Relaxed structures: AlPS3Se

In AlPS3Se, one S atom in 18 (site 2 of 3) was replaced by Cl, As or Br. All runs used one cell of 36 atoms, in which the atoms and the lattice relaxed.

AlPS3Se (P1), relaxed in HSE06:
36
Lattice="-2.8282 -8.5746 4.4088 -2.8353 8.8077 4.3882 -5.6947 -0.26 -8.8068" pbc="T T T"
S -6.937 -1.825 -5.504
S -6.939 3.969 -5.511
S -7.296 -4.583 -3.273
Se -4.168 -1.356 -3.309
S -7.298 1.211 -3.28
S -7.3 7.006 -3.287
P -8.507 -5.823 -2.177
P -8.51 -0.028 -2.184
P -2.83 -0.015 -2.179
P -8.512 5.766 -2.191
S -7.258 -7.037 -1.096
S -4.088 -4.592 -1.098
S -7.261 -1.243 -1.103
S -1.582 -1.23 -1.098
S -9.769 1.189 -1.109
S -4.09 1.202 -1.104
S -7.263 4.551 -1.109
Al -5.674 -5.81 -0.007
Al -5.677 -0.015 -0.014
Al -5.679 5.779 -0.021
S -4.447 -7.35 1.134
Se -6.998 -4.136 1.093
S -4.45 -1.556 1.127
Se -7.001 1.658 1.086
Se -1.322 1.671 1.091
S -4.452 4.239 1.12
P -5.661 -2.796 2.223
P -5.663 2.999 2.216
S -4.412 -4.01 3.304
S -6.921 -1.578 3.297
S -4.414 1.784 3.297
Al -2.828 -2.783 4.393
Al -2.83 3.012 4.386
Se -4.152 -1.109 5.493
Se -4.155 4.685 5.486
Al -5.661 0.231 8.788

Cl substituting for S (site 2 of 3) in AlPS3Se (P1), 1 in 18, spin-polarized, relaxed in HSE06:
36
Lattice="-2.8892 -8.7957 4.5684 -2.7852 8.9011 4.3594 -5.6183 -0.2053 -8.8794" pbc="T T T"
S -6.963 -1.917 -5.473
S -6.852 3.986 -5.541
Al -8.397 8.671 -4.526
Al -8.464 -3.189 -4.311
Se -4.157 -1.314 -3.346
S -7.279 1.217 -3.289
S -7.246 7.107 -3.313
S -7.268 -4.737 -3.145
P -2.772 0.044 -2.288
P -8.432 -0.063 -2.162
P -8.451 5.839 -2.229
P -8.493 -6.008 -2.084
S -4.014 1.392 -1.368
S -1.572 -1.185 -1.165
S -7.099 -1.177 -1.082
S -9.712 1.111 -1.057
S -7.203 4.62 -1.147
S -7.235 -7.248 -1.047
S -4.155 -4.703 -0.993
Al -5.53 0.216 -0.148
Al -5.655 5.838 0.011
Al -5.663 -6.038 0.068
Cl -4.315 -1.074 1.023
Se -6.95 1.752 1.029
S -4.408 -7.61 1.123
Se -1.322 1.644 1.104
Se -7.033 -4.433 1.237
S -4.443 4.331 1.214
P -5.652 3.043 2.251
P -5.713 -3.225 2.487
S -4.419 1.799 3.318
S -6.88 -1.871 3.488
S -4.395 -4.345 3.577
Al -2.842 2.996 4.435
Se -4.154 4.705 5.497
Se -4.142 -1.25 5.63

Cl substituting for S (site 2 of 3) in AlPS3Se (P1), 1 in 18, spin-polarized, relaxed in PBEsol:
36
Lattice="-2.8298 -8.5783 4.5271 -2.7233 8.6797 4.3204 -5.4913 -0.2018 -8.7951" pbc="T T T"
S -6.7 3.963 -5.482
S -6.795 -1.793 -5.402
Al -8.205 8.452 -4.484
Al -8.288 -3.118 -4.283
Se -4.141 -1.275 -3.336
S -6.993 6.932 -3.277
S -7.028 1.191 -3.243
S -7.036 -4.622 -3.118
P -2.703 0.032 -2.266
P -8.253 5.697 -2.204
P -8.31 -5.86 -2.064
P -8.238 -0.069 -2.139
S -3.911 1.415 -1.325
S -1.532 -1.25 -1.158
S -6.95 -1.25 -1.055
S -7.053 4.414 -1.124
S -7.102 -7.159 -1.027
S -4.063 -4.515 -0.971
S -9.48 1.159 -1.029
Al -5.425 0.198 -0.137
Al -5.518 5.68 0.007
Al -5.558 -5.888 0.07
Se -6.883 1.722 1.012
S -4.242 -7.422 1.115
Cl -4.145 -1.041 1.053
Se -1.38 1.62 1.069
Se -6.971 -4.294 1.199
S -4.258 4.202 1.201
P -5.523 2.959 2.241
P -5.563 -3.12 2.423
S -4.338 1.665 3.32
S -4.313 -4.326 3.542
S -6.707 -1.752 3.47
Al -2.785 2.922 4.407
Se -4.147 4.621 5.427
Se -4.136 -1.188 5.54

Cl substituting for S (site 2 of 3) in AlPS3Se (P1), 1 in 18, spin-polarized, relaxed in r2SCAN:
36
Lattice="-2.8689 -8.6987 4.5726 -2.7647 8.8084 4.3745 -5.5765 -0.2091 -8.8976" pbc="T T T"
S -6.812 3.968 -5.561
S -6.911 -1.868 -5.491
Al -8.333 8.574 -4.532
Al -8.407 -3.154 -4.337
Se -4.151 -1.307 -3.353
S -7.19 1.206 -3.286
S -7.16 7.028 -3.32
S -7.197 -4.689 -3.17
P -2.752 0.042 -2.287
P -8.362 -0.064 -2.158
P -8.384 5.777 -2.229
P -8.435 -5.945 -2.097
S -3.991 1.392 -1.351
S -1.551 -1.205 -1.176
S -7.188 -7.195 -1.051
S -7.049 -1.203 -1.066
S -9.641 1.127 -1.059
S -7.152 4.54 -1.139
S -4.129 -4.622 -1.005
Al -5.486 0.196 -0.126
Al -5.612 5.773 0.014
Al -5.63 -5.962 0.061
Cl -4.225 -1.062 1.041
Se -6.919 1.715 1.049
S -4.361 -7.514 1.128
Se -1.342 1.616 1.108
Se -7.018 -4.368 1.215
S -4.384 4.275 1.211
P -5.608 3.008 2.266
P -5.68 -3.176 2.477
S -4.388 1.753 3.345
S -6.838 -1.815 3.489
S -4.368 -4.318 3.565
Al -2.818 2.966 4.452
Se -4.147 4.661 5.509
Se -4.132 -1.228 5.634

As substituting for S (site 2 of 3) in AlPS3Se (P1), 1 in 18, spin-polarized, relaxed in HSE06:
36
Lattice="-2.8181 -8.6153 4.4908 -2.8394 8.801 4.3656 -5.6862 -0.2034 -8.8647" pbc="T T T"
S -6.923 -1.837 -5.47
S -6.933 3.997 -5.543
Al -8.52 -3.074 -4.396
Se -4.178 -1.322 -3.329
S -7.321 1.24 -3.318
S -7.321 7.037 -3.34
S -7.286 -4.589 -3.229
P -8.515 -0.011 -2.21
P -2.836 0.045 -2.233
P -8.511 5.785 -2.228
P -8.495 -5.833 -2.135
S -4.099 1.302 -1.223
S -7.247 4.566 -1.169
S -7.243 -7.054 -1.066
S -4.093 -4.589 -1.064
S -7.247 -1.197 -1.126
S -1.614 -1.185 -1.121
S -9.778 1.194 -1.121
Al -5.645 0.054 -0.071
Al -5.659 -5.831 0.028
Al -5.685 5.797 -0.045
Se -7.007 1.709 1.037
S -4.418 -7.38 1.139
Se -6.963 -4.138 1.109
Se -1.328 1.643 1.109
S -4.459 4.273 1.126
As -4.176 -1.512 1.161
P -5.672 3.017 2.197
P -5.628 -2.851 2.318
S -4.429 1.78 3.27
S -6.911 -1.617 3.357
S -4.455 -4.107 3.459
Al -2.846 2.984 4.395
Al -2.84 8.788 4.362
Se -4.156 -1.161 5.526
Se -4.17 4.656 5.502

As substituting for S (site 2 of 3) in AlPS3Se (P1), 1 in 18, spin-polarized, relaxed in PBEsol:
36
Lattice="-2.7452 -8.3863 4.4756 -2.7784 8.5564 4.3226 -5.5556 -0.1791 -8.8093" pbc="T T T"
S -6.766 3.983 -5.5
S -6.735 -1.699 -5.409
Se -4.165 -1.266 -3.337
S -7.071 1.21 -3.305
S -7.067 6.849 -3.334
S -7.036 -4.453 -3.205
P -8.313 -0.007 -2.197
P -2.776 0.05 -2.218
P -8.307 5.629 -2.226
P -8.289 -5.664 -2.111
S -4.011 1.355 -1.218
S -7.096 4.344 -1.169
S -7.092 -1.254 -1.113
S -1.615 -1.239 -1.085
S -9.542 1.245 -1.102
S -7.086 -6.944 -1.038
S -3.982 -4.388 -1.034
Al -5.51 0.041 -0.07
Al -5.555 5.627 -0.064
Al -5.527 -5.673 0.044
Se -6.93 1.671 1.006
Se -6.866 -3.972 1.068
Se -1.381 1.611 1.082
S -4.272 4.142 1.102
S -4.227 -7.183 1.151
As -3.97 -1.396 1.212
P -5.537 2.925 2.175
P -5.468 -2.744 2.292
S -4.342 1.628 3.252
S -4.361 -4.083 3.426
S -6.737 -1.492 3.354
Al -2.78 8.532 4.322
Al -2.772 -2.804 4.436
Al -2.786 2.889 4.358
Se -4.164 4.546 5.431
Se -4.148 -1.117 5.467

As substituting for S (site 2 of 3) in AlPS3Se (P1), 1 in 18, spin-polarized, relaxed in r2SCAN:
36
Lattice="-2.7864 -8.5306 4.5123 -2.829 8.7161 4.376 -5.6484 -0.189 -8.8999" pbc="T T T"
S -6.895 3.994 -5.573
S -6.867 -1.785 -5.488
Al -8.457 -3.034 -4.415
S -7.251 6.981 -3.361
Se -4.169 -1.304 -3.347
S -7.247 1.241 -3.335
S -7.207 -4.533 -3.244
P -8.453 0.001 -2.22
P -2.815 0.051 -2.239
P -8.453 5.739 -2.241
P -8.427 -5.766 -2.14
S -4.075 1.317 -1.224
S -7.202 4.502 -1.18
S -7.188 -7 -1.064
S -4.062 -4.511 -1.067
S -7.2 -1.203 -1.13
S -1.599 -1.199 -1.132
S -9.712 1.219 -1.13
Al -5.61 0.057 -0.069
Al -5.613 -5.765 0.032
Al -5.651 5.744 -0.05
Se -6.987 1.699 1.038
Se -6.929 -4.081 1.105
Se -1.343 1.618 1.112
S -4.408 4.236 1.125
S -4.355 -7.294 1.152
As -4.125 -1.471 1.179
P -5.635 2.994 2.205
P -5.581 -2.808 2.326
S -4.405 1.739 3.284
S -6.863 -1.567 3.37
S -4.42 -4.088 3.465
Al -2.828 2.952 4.408
Al -2.827 8.698 4.371
Se -4.146 -1.151 5.541
Se -4.166 4.609 5.515

Br substituting for S (site 2 of 3) in AlPS3Se (P1), 1 in 18, spin-polarized, relaxed in HSE06:
36
Lattice="-2.9133 -8.829 4.5731 -2.7841 8.9179 4.348 -5.6296 -0.2054 -8.8648" pbc="T T T"
S -6.874 3.986 -5.537
S -6.97 -1.937 -5.436
Al -8.498 -3.21 -4.303
Se -4.167 -1.317 -3.338
S -7.305 1.216 -3.28
S -7.264 7.117 -3.307
S -7.311 -4.764 -3.135
P -2.77 0.044 -2.3
P -8.456 -0.07 -2.157
P -8.466 5.845 -2.222
P -8.534 -6.039 -2.076
S -4.011 1.388 -1.366
S -1.544 -1.184 -1.203
S -7.113 -1.182 -1.081
S -7.215 4.622 -1.148
S -7.269 -7.272 -1.041
S -4.19 -4.72 -0.986
S -9.734 1.097 -1.043
Al -5.553 0.227 -0.166
Al -11.316 -0.141 0.046
Al -5.671 5.843 0.01
Al -5.702 -6.054 0.075
Se -6.967 1.753 1.029
S -4.443 -7.633 1.115
Br -4.215 -1.142 1.099
Se -1.325 1.642 1.095
S -4.464 4.335 1.219
Se -7.079 -4.473 1.259
P -5.675 3.049 2.254
P -5.753 -3.236 2.482
S -4.443 1.81 3.329
S -6.927 -1.895 3.497
S -4.429 -4.352 3.578
Al -2.852 3.001 4.43
Se -4.161 4.712 5.493
Se -4.153 -1.261 5.622

Br substituting for S (site 2 of 3) in AlPS3Se (P1), 1 in 18, spin-polarized, relaxed in PBEsol:
36
Lattice="-2.8555 -8.6073 4.5196 -2.726 8.7002 4.3111 -5.509 -0.2084 -8.7712" pbc="T T T"
S -6.73 3.96 -5.474
S -6.803 -1.817 -5.358
Al -8.33 -3.138 -4.277
Se -4.154 -1.281 -3.318
S -7.019 6.936 -3.264
S -7.061 1.185 -3.229
S -7.09 -4.654 -3.115
P -2.704 0.031 -2.273
P -8.275 5.699 -2.187
P -8.361 -5.894 -2.059
P -8.273 -0.078 -2.131
S -3.915 1.409 -1.321
S -6.975 -1.258 -1.052
S -7.07 4.416 -1.115
S -7.14 -7.181 -1.023
S -4.101 -4.531 -0.971
S -9.513 1.144 -1.015
Al -5.456 0.205 -0.158
Al -11.076 -0.141 0.049
Al -5.54 5.69 0.011
Al -5.603 -5.899 0.071
Se -6.905 1.705 1.027
S -4.282 -7.437 1.103
Br -4.037 -1.109 1.121
Se -1.386 1.609 1.068
Se -7.028 -4.327 1.209
S -4.285 4.203 1.201
P -5.551 2.965 2.245
P -5.62 -3.12 2.409
S -4.225 7.453 3.115
S -4.364 1.682 3.334
S -4.357 -4.317 3.532
S -6.773 -1.759 3.461
Al -2.794 2.933 4.4
Se -4.154 4.629 5.426
Se -4.149 -1.195 5.524

Br substituting for S (site 2 of 3) in AlPS3Se (P1), 1 in 18, spin-polarized, relaxed in r2SCAN:
36
Lattice="-2.8924 -8.7302 4.5756 -2.7679 8.8272 4.3654 -5.593 -0.2098 -8.8847" pbc="T T T"
S -6.84 3.969 -5.561
S -6.92 -1.89 -5.452
Al -8.447 -3.175 -4.332
Se -4.162 -1.311 -3.342
S -7.223 1.206 -3.28
S -7.186 7.04 -3.312
S -7.245 -4.713 -3.16
P -2.752 0.043 -2.297
P -8.395 -0.069 -2.157
P -8.406 5.784 -2.22
P -8.48 -5.973 -2.09
S -3.993 1.387 -1.349
S -7.073 -1.207 -1.069
S -7.171 4.544 -1.138
S -7.226 -7.216 -1.045
S -4.164 -4.639 -1
S -9.671 1.116 -1.048
Al -5.518 0.206 -0.147
Al -11.239 -0.138 0.043
Al -5.634 5.779 0.014
Al -5.672 -5.975 0.066
S -4.398 -7.532 1.122
Br -4.133 -1.133 1.113
Se -1.343 1.614 1.101
Se -6.942 1.712 1.053
Se -7.067 -4.403 1.232
S -4.41 4.278 1.215
P -5.635 3.014 2.27
P -5.725 -3.183 2.471
S -4.289 7.626 3.151
S -4.415 1.767 3.357
S -6.893 -1.834 3.494
S -4.408 -4.321 3.568
Al -2.829 2.975 4.447
Se -4.154 4.671 5.507
Se -4.144 -1.236 5.624
